Relaxed structures: Ta4Mo

In Ta4Mo, every Ta atom was replaced by Ti, Zr or W. Each began in the structure of Ta4Mo, and the atoms and the lattice relaxed within its symmetry.

Ta4Mo (C2/m), relaxed in PBEsol (our DFT code):
{"group": "C2/m", "cell": {"a": 13.323, "b": 4.571, "c": 2.841, "beta": 98.07}, "sites": [["Mo", "2a", 0, 0, 0], ["Ta", "4i", 0.0982, 0.5, 0.3769], ["Ta", "4i", 0.1985, 0, 0.8054]]}

Ta4Mo (C2/m), relaxed in SOGGA (VASP):
{"group": "C2/m", "cell": {"a": 13.311, "b": 4.566, "c": 2.835, "beta": 98.07}, "sites": [["Mo", "2a", 0, 0, 0], ["Ta", "4i", 0.0982, 0.5, 0.3769], ["Ta", "4i", 0.1985, 0, 0.8054]]}

Ta4Mo (C2/m), relaxed in optB86b-vdW (VASP):
{"group": "C2/m", "cell": {"a": 13.396, "b": 4.596, "c": 2.856, "beta": 98.07}, "sites": [["Mo", "2a", 0, 0, 0], ["Ta", "4i", 0.0982, 0.5, 0.3758], ["Ta", "4i", 0.1985, 0, 0.8057]]}

Ti4Mo (C2/m), relaxed in PBEsol (our DFT code):
{"group": "C2/m", "cell": {"a": 13.035, "b": 4.472, "c": 2.828, "beta": 101.36}, "sites": [["Mo", "2a", 0, 0, 0], ["Ti", "4i", 0.0991, 0.5, 0.3726], ["Ti", "4i", 0.1917, 0, 0.9159]]}

Ti4Mo (C2/m), relaxed in SOGGA (VASP):
{"group": "C2/m", "cell": {"a": 13.015, "b": 4.464, "c": 2.815, "beta": 101.31}, "sites": [["Mo", "2a", 0, 0, 0], ["Ti", "4i", 0.0992, 0.5, 0.3737], ["Ti", "4i", 0.192, 0, 0.9155]]}

Ti4Mo (C2/m), relaxed in optB86b-vdW (VASP):
{"group": "C2/m", "cell": {"a": 13.098, "b": 4.491, "c": 2.839, "beta": 101.4}, "sites": [["Mo", "2a", 0, 0, 0], ["Ti", "4i", 0.0994, 0.5, 0.3725], ["Ti", "4i", 0.1922, 0, 0.9164]]}

Zr4Mo (C2/m), relaxed in PBEsol (our DFT code):
{"group": "C2/m", "cell": {"a": 14.025, "b": 4.746, "c": 3.086, "beta": 94.16}, "sites": [["Mo", "2a", 0, 0, 0], ["Zr", "4i", 0.0935, 0.5, 0.3175], ["Zr", "4i", 0.187, 0, 0.7877]]}

Zr4Mo (C2/m), relaxed in SOGGA (VASP):
{"group": "C2/m", "cell": {"a": 14.034, "b": 4.738, "c": 3.073, "beta": 94.0}, "sites": [["Mo", "2a", 0, 0, 0], ["Zr", "4i", 0.0935, 0.5, 0.3164], ["Zr", "4i", 0.1873, 0, 0.7848]]}

W4Mo (C2/m), relaxed in r2SCAN (our DFT code):
{"group": "C2/m", "cell": {"a": 13.064, "b": 4.474, "c": 2.74, "beta": 97.99}, "sites": [["Mo", "2a", 0, 0, 0], ["W", "4i", 0.0999, 0.5, 0.3981], ["W", "4i", 0.1999, 0, 0.8002]]}

W4Mo (C2/m), relaxed in SOGGA (VASP):
{"group": "C2/m", "cell": {"a": 12.981, "b": 4.448, "c": 2.722, "beta": 97.98}, "sites": [["Mo", "2a", 0, 0, 0], ["W", "4i", 0.0998, 0.5, 0.3981], ["W", "4i", 0.1998, 0, 0.8002]]}

Zr4Mo (C2/m), held on the lattice of Ta4Mo, relaxed in r2SCAN (our DFT code):
{"group": "C2/m", "cell": {"a": 13.421, "b": 4.598, "c": 2.864, "beta": 98.08}, "sites": [["Mo", "2a", 0, 0, 0], ["Zr", "4i", 0.0968, 0.5, 0.3552], ["Zr", "4i", 0.1895, 0, 0.8052]]}

Zr4Mo (C2/m), held on the lattice of Ta4Mo, relaxed in PBEsol (our DFT code):
{"group": "C2/m", "cell": {"a": 13.323, "b": 4.571, "c": 2.841, "beta": 98.08}, "sites": [["Mo", "2a", 0, 0, 0], ["Zr", "4i", 0.0969, 0.5, 0.3601], ["Zr", "4i", 0.1907, 0, 0.8044]]}

Zr4Mo (C2/m), held on the lattice of Ta4Mo, relaxed in SOGGA (VASP):
{"group": "C2/m", "cell": {"a": 13.312, "b": 4.567, "c": 2.834, "beta": 98.07}, "sites": [["Mo", "2a", 0, 0, 0], ["Zr", "4i", 0.0969, 0.5, 0.36], ["Zr", "4i", 0.1907, 0, 0.8032]]}
